Crystal record: TaCrP8 (C2)

TaCrP8 was modelled from VCrP8 (C2; itself made from CrP4 by substitution) by replacing V by Ta.

How was it computed?
We optimised the atoms and lattice with plane-wave PBEsol in GPAW, keeping the symmetry. For comparison we relaxed it with the machine-learned potential PET-OMat-S.

Computing times, on virtual CPUs of a shared server
Method | k-points | One run
PBEsol (GPAW) | 7×7×6 | 2 min on 8 CPUs
TPSS (VASP) | 7×7×6 | not given
PET-OMat-S | n/a | under 1 s on 1 CPU
One run is the wall time to compute the 10-atom cell from scratch, at fixed geometry with those k-points, plus any analysis of its bands, orbitals and charges, which differs between methods.

The density of states is a broadened average over interpolated bands, and can be 20% or more from the value at the Fermi level itself. The properties listed below are for a state with no moment on Cr. The formation energy's elemental references include orthorhombic P.

Where are the atoms?
The crystal is monoclinic (C2). Its primitive cell in JSON:
{"lattice_angstrom": [[2.6371, -5.5125, 0.0016], [2.6371, 5.5125, 0.0016], [-2.0514, 0.0, 5.4387]], "species": ["P", "P", "P", "P", "P", "P", "P", "P", "Ta", "Cr"], "fractional": [[0.4879, 0.0547, 0.9413], [0.9453, 0.5121, 0.0587], [0.184, 0.3662, 0.9379], [0.6338, 0.816, 0.0621], [0.8167, 0.6253, 0.5833], [0.3747, 0.1833, 0.4167], [0.0541, 0.5021, 0.4369], [0.4979, 0.9459, 0.5631], [0.9427, 0.0573, 0.5], [0.0628, 0.9372, 0.0]]}

What does the calculation predict?
Method | Formation energy (eV/atom) | Volume per atom (Å³) | Bulk modulus (GPa) | Density of states at E_F (states/eV per atom)
PBEsol | −0.362 | 15.82 | n/a | 0.26
PET-OMat-S | −0.279 | 16.07 | 115 | n/a

It has no band gap in PBEsol, and the states at the Fermi level are mainly Cr d and Ta d.

What is known of its stability?
At 0 K, PET-OMat-S finds no imaginary vibration in a supercell of 80 atoms.